Relaxed structures: MgZn4O5

Biaxial strain was applied to MgZn4O5 in the (10-10) plane. Positive strain is tensile. Indices refer to the conventional cell of the ordered crystal (R3m). On the cubic axes of the simpler crystal in which Mg and Zn aren't told apart, (10-10) is of the type {211}. The atoms and the rest of the lattice relaxed, so that the only stress is the imposed one.

MgZn4O5 (R3m), -2% biaxial strain in the (10-10) plane, relaxed in PBEsol (VASP):
{"group": "Cm", "cell": {"a": 5.717, "b": 3.163, "c": 13.058, "beta": 99.9}, "sites": [["Mg", "2a", 0.4978, 0.5, 0.9974], ["O", "2a", 0.0515, 0, 0.1498], ["O", "2a", 0.1529, 0.5, 0.9524], ["O", "2a", 0.2528, 0, 0.7515], ["O", "2a", 0.3522, 0.5, 0.5514], ["O", "2a", 0.4522, 0, 0.3512], ["Zn", "2a", 0.0984, 0.5, 0.8], ["Zn", "2a", 0.1973, 0, 0.5989], ["Zn", "2a", 0.2974, 0.5, 0.3987], ["Zn", "2a", 0.3974, 0, 0.1987]]}

MgZn4O5 (R3m), -1% biaxial strain in the (10-10) plane, relaxed in PBEsol (VASP):
{"group": "Cm", "cell": {"a": 5.653, "b": 3.196, "c": 13.16, "beta": 98.98}, "sites": [["Mg", "2a", 0.4988, 0.5, 0.9978], ["O", "2a", 0.051, 0, 0.1492], ["O", "2a", 0.1518, 0.5, 0.9518], ["O", "2a", 0.2512, 0, 0.751], ["O", "2a", 0.3506, 0.5, 0.5508], ["O", "2a", 0.4512, 0, 0.3506], ["Zn", "2a", 0.0992, 0.5, 0.8005], ["Zn", "2a", 0.1982, 0, 0.5995], ["Zn", "2a", 0.2989, 0.5, 0.3993], ["Zn", "2a", 0.3992, 0, 0.1994]]}

MgZn4O5 (R3m), +1% biaxial strain in the (10-10) plane, relaxed in PBEsol (VASP):
{"group": "Cm", "cell": {"a": 5.529, "b": 3.26, "c": 13.365, "beta": 97.13}, "sites": [["Mg", "2a", 0.4999, 0.5, 0.0015], ["O", "2a", 0.0508, 0.5, 0.6503], ["O", "2a", 0.1512, 0, 0.4501], ["O", "2a", 0.2509, 0.5, 0.25], ["O", "2a", 0.3508, 0, 0.0493], ["O", "2a", 0.4512, 0.5, 0.8517], ["Zn", "2a", 0.0988, 0.5, 0.7996], ["Zn", "2a", 0.1987, 0, 0.5996], ["Zn", "2a", 0.2992, 0.5, 0.3994], ["Zn", "2a", 0.3986, 0, 0.1985]]}

MgZn4O5 (R3m), +2% biaxial strain in the (10-10) plane, relaxed in PBEsol (VASP):
{"group": "Cm", "cell": {"a": 5.469, "b": 3.293, "c": 13.467, "beta": 96.12}, "sites": [["Mg", "2a", 0.4994, 0.5, 0.0012], ["O", "2a", 0.0517, 0.5, 0.6507], ["O", "2a", 0.1523, 0, 0.4505], ["O", "2a", 0.2521, 0.5, 0.2504], ["O", "2a", 0.3521, 0, 0.0498], ["O", "2a", 0.4511, 0.5, 0.8521], ["Zn", "2a", 0.0971, 0.5, 0.7991], ["Zn", "2a", 0.1978, 0, 0.5991], ["Zn", "2a", 0.2985, 0.5, 0.3989], ["Zn", "2a", 0.3981, 0, 0.1981]]}

MgZn4O5 (R3m), +2% biaxial strain in the (10-10) plane, other dimensions held, relaxed in PBEsol (VASP):
{"group": "Cm", "cell": {"a": 5.591, "b": 3.293, "c": 13.523, "beta": 97.92}, "sites": [["Mg", "2a", 0.4992, 0.5, 0.0016], ["O", "2a", 0.0511, 0.5, 0.6501], ["O", "2a", 0.1516, 0, 0.45], ["O", "2a", 0.2518, 0.5, 0.25], ["O", "2a", 0.3511, 0, 0.0496], ["O", "2a", 0.4516, 0.5, 0.8515], ["Zn", "2a", 0.0982, 0.5, 0.7994], ["Zn", "2a", 0.1981, 0, 0.5995], ["Zn", "2a", 0.2987, 0.5, 0.3995], ["Zn", "2a", 0.3987, 0, 0.1988]]}
